Crystal record: CdSnAsSb (I212121)

The starting structure is a calculated one from the Open Quantum Materials Database.

Our DFT code relaxed the cell in r2SCAN, with our DFT code's soft PAW datasets, plane waves to 500 eV, Gaussian smearing of 0.1 eV. A copy was also relaxed with PBEsol (our DFT code).

Computing times, on virtual CPUs of a shared AMD EPYC server
Method | k-points | One run
r2SCAN (our DFT code) | 9×9×9 | 4.1 min on 2 CPUs
PBEsol (our DFT code) | 9×9×9 | 2.4 min on 2 CPUs
TM (VASP) | 9×9×9 | not given
HSE06 (our DFT code) | 9×9×9 | 2.2 min on 16 CPUs
One run is the wall time to compute the 8-atom cell from scratch, at fixed geometry with those k-points, plus any analysis of its bands, orbitals and charges, which differs between methods.

For the thermal conductivity, force constants were fitted to randomly displaced supercells, with k-meshes of their own, for the phonons' Boltzmann equation with three-phonon, four-phonon and isotope scattering. The crystal is perfect, ordered and at its 0 K volume, and conduction and scattering by electrons are left out. With r2SCAN or PBEsol, half of about 90 measured crystals came within a fifth and nine in ten within a factor of 2, not counting the softest and most anharmonic, for which no value is given. Where a gap was too narrow for Born charges, long-range dipole forces are left out, which in tests changed a value by up to about 10%. A random alloy can conduct several times less than an ordered one, and tens of times less if its masses differ widely. A learned potential lacks long-range dipole forces, and is typically 10 to 25% from DFT.

{"space_group": "I212121 (No. 24)", "abc_angstrom": [6.317, 6.385, 12.523], "angles": [90, 90, 90], "sites": [["As", "4b", 0.25, 0.0092, 0], ["Cd", "4c", 0, 0.25, 0.6126], ["Sn", "4c", 0, 0.25, 0.1188], ["Sb", "4a", 0.7433, 0, 0.25]]}

Property | Method and value
Formation energy (eV/atom) | r2SCAN gives −0.126, PBEsol gives −0.024
Volume per atom (Å³) | r2SCAN gives 31.57, PBEsol gives 30.99
Mean lattice thermal conductivity at 300 K (W/(m K)) | r2SCAN gives 5.02, PBEsol gives 3.93
Bulk modulus (GPa) | PBEsol gives 48

It has no band gap in r2SCAN.

At 0 K, r2SCAN finds no imaginary vibration at the zone centre.